Crystal record: NaLiSr6Ir2O12 (R32)

NaLiSr6Ir2O12 was built from LiSr3IrO6 (R-3c) by replacing 50% of the Li by Na in an ordered pattern.

Method
We optimised the atoms and lattice with plane-wave PBEsol in Quantum ESPRESSO, keeping the symmetry. We then ran SCAN (VASP) on the result. For comparison we relaxed it with the machine-learned potential MACE-MPA-0.

Computing times, on virtual CPUs of a shared server
Method | k-points | One run
PBEsol (Quantum ESPRESSO) | 5×5×5 | 2.8 min on 16 CPUs
SCAN (VASP) | 5×5×5 | not given
MACE-MPA-0 | n/a | under 1 s on 1 CPU
One run is the wall time to compute the 22-atom cell from scratch, at fixed geometry with those k-points, plus any analysis of its bands, orbitals and charges, which differs between methods.

PBEsol often misses the gap of magnetic compounds like this one. Bulk NaLiSr6Ir2O12 was computed with parallel spins. At its relaxed geometry under PBEsol, one antiparallel start ends about 60 meV per magnetic atom higher, and no other order was tried. The k-mesh alone can make changes of about 3% in the density of states, so its trend here is hardly resolved.

Properties
Property | PBEsol | MACE-MPA-0 | SCAN
Formation energy (eV/atom) | −2.204 | −2.254 | n/a
Spin moment per atom (μB) | 0.18 | n/a | 0.00
Volume per atom (Å³) | 13.56 | 14.32 | n/a
Bulk modulus (GPa) | n/a | 94 | n/a

It has no band gap in PBEsol, and the states at the Fermi level are mainly Ir d and O p.

Stability
At 0 K, MACE-MPA-0 finds no imaginary vibration at the zone centre.

Structure
data_NaLiSr6Ir2O12
_symmetry_space_group_name_H-M 'R32'
_symmetry_Int_Tables_number 155
_cell_length_a 9.565
_cell_length_b 9.565
_cell_length_c 11.3
_cell_angle_alpha 90
_cell_angle_beta 90
_cell_angle_gamma 120
loop_
_atom_site_label
_atom_site_fract_x
_atom_site_fract_y
_atom_site_fract_z
Na1 0 0 0.5
Li1 0 0 0
O1 0.0218 0.1765 0.1424
O2 0.1782 0.1563 0.349
Sr1 0 0.6415 0.5
Sr2 0 0.3584 0
Ir1 0 0 0.2459